Tetragonal CsLiTa2O6 from first principles

CsLiTa2O6 was modelled from KLiTa2O6 (Cmmm; itself made from LiTaO3 by substitution) by replacing K by Cs.

How was it computed?
Structure relaxed by PBEsol in the program VASP. Also run on that structure: the hybrid HSE06@PBE (GPAW). Relaxed separately: the machine-learned potential SevenNet-l3i5.

Computing times, on virtual CPUs of a shared server
Method | k-points | One run
PBEsol (VASP) | 5×5×7 | not given
TPSS (VASP) | 5×5×7 | not given
HSE06@PBE (GPAW) | 3×3×4 | 3.4 min on 4 CPUs
SevenNet-l3i5 | n/a | 1 s on 1 CPU
One run is the wall time to compute the 10-atom cell from scratch, at fixed geometry with those k-points, plus any analysis of its bands, orbitals and charges, which differs between methods.

A machine-learned potential finds that this structure, once disturbed, distorts and gains at least 125 meV per atom.

Where are the atoms?
Tetragonal, P4/mmm (No. 123), with a = 5.686 Å, c = 4.004 Å
Li 1d (1/2, 1/2, 1/2)
O 2e (0, 1/2, 1/2), 4j (0.258, 0.258, 0)
Cs 1b (0, 0, 1/2)
Ta 2f (0, 1/2, 0)

Ta has 6 O at 2.00 to 2.01 Å.

What does the calculation predict?
Band gap (eV): PBEsol gives 1.94, HSE06@PBE gives 3.71
Formation energy (eV/atom): PBEsol gives −2.564, SevenNet-l3i5 gives −2.456
Volume per atom (Å³): PBEsol gives 12.95, SevenNet-l3i5 gives 13.29
Bulk modulus (GPa): SevenNet-l3i5 gives 183
Harmonic-mean electron mass (m_e): PBEsol gives 0.388
Highest TO phonon at Γ (cm⁻¹): PBEsol gives 846, SevenNet-l3i5 gives 798

In PBEsol the gap is indirect; the valence edge is mainly O p and Cs p; the conduction edge is mainly Ta d.

What is known of its stability?
At 0 K, PBEsol finds it unstable, with imaginary vibration at the zone centre (down to 210i cm⁻¹).